SrRh2S6 (P-31m)

SrRh2S6 was built from SrRh2O6 (P-31m) by replacing O by S.

Method
The geometry is from PBEsol (our DFT code, 420 eV cutoff) under symmetry constraints. Values from the hybrid HSE06 (our DFT code) and r2SCAN (our DFT code) follow a separate relaxation.

Computing times, on virtual CPUs of a shared AMD EPYC server
Method | k-points | One run
PBEsol (our DFT code) | 6×6×6 | 22 s on 1 CPU
r2SCAN (our DFT code) | 6×6×6 | 25 s on 1 CPU
r2SCAN-L (VASP) | 6×6×6 | not given
HISS (our DFT code) | 6×6×6 | 51 s on 4 CPUs
HSE06 (our DFT code) | 6×6×6 | 53 s on 4 CPUs
PBEsol+DMFT (w2dynamics) | 8×6×6 | not given
One run is the wall time to compute the 9-atom cell from scratch, at fixed geometry with those k-points, plus any analysis of its bands, orbitals and charges, which differs between methods. DMFT's k-points and times are for primitive cells, which can have fewer atoms, and one run covers its bands and all the iterations of its loop.

The cell's proportions changed by 43% as it relaxed. A machine-learned potential finds that this structure, once disturbed, distorts and gains at least 84 meV per atom. The formation energy's elemental references include the S8 molecule. HSE06 tends to make a metal's bands too wide and its moments too large, so a GGA is often nearer to measurement. The density of states is a broadened average over interpolated bands, and can be 20% or more from the value at the Fermi level itself.

Structure
data_SrRh2S6
_symmetry_space_group_name_H-M 'P-31m'
_symmetry_Int_Tables_number 162
_cell_length_a 6.623
_cell_length_b 6.623
_cell_length_c 4.574
_cell_angle_alpha 90
_cell_angle_beta 90
_cell_angle_gamma 120
loop_
_atom_site_label
_atom_site_fract_x
_atom_site_fract_y
_atom_site_fract_z
S1 0 0.4115 0.2142
Sr1 0 0 0
Rh1 0.3333 0.6667 0.5

Properties
Property | Method and value
Formation energy (eV/atom) | PBEsol gives −0.606, HSE06 gives −0.585, r2SCAN gives −0.631
Volume per atom (Å³) | PBEsol gives 19.30, HSE06 gives 19.71, r2SCAN gives 20.00
Bulk modulus (GPa) | PBEsol gives 93
Density of states at E_F (states/eV per atom) | PBEsol gives 0.43, HSE06 gives 0.35, r2SCAN gives 0.42
Shear modulus (GPa) | PBEsol gives 24
Debye temperature from elasticity (K) | PBEsol gives 283

It has no band gap in PBEsol, and the states at the Fermi level are mainly S p and Rh d. It has none in HISS or HSE06 either. The machine-learned potential MACE-MPA-0 has no result, as it relaxes the crystal to another structure. Dynamical mean-field theory (PBEsol+DMFT in w2dynamics; U = 4.5 eV and J = 0.67 eV on Rh d; a static U of 3 eV on S p) describes the paramagnet at 600 K. Such results depend on U and J, and some true Mott insulators stay metals. The paramagnet is a Fermi liquid. It has a mass enhancement of 1.1 and no large unscreened d moment.

Stability
At 0 K, PBEsol finds it unstable, with imaginary vibration at the zone centre (down to 75i cm⁻¹).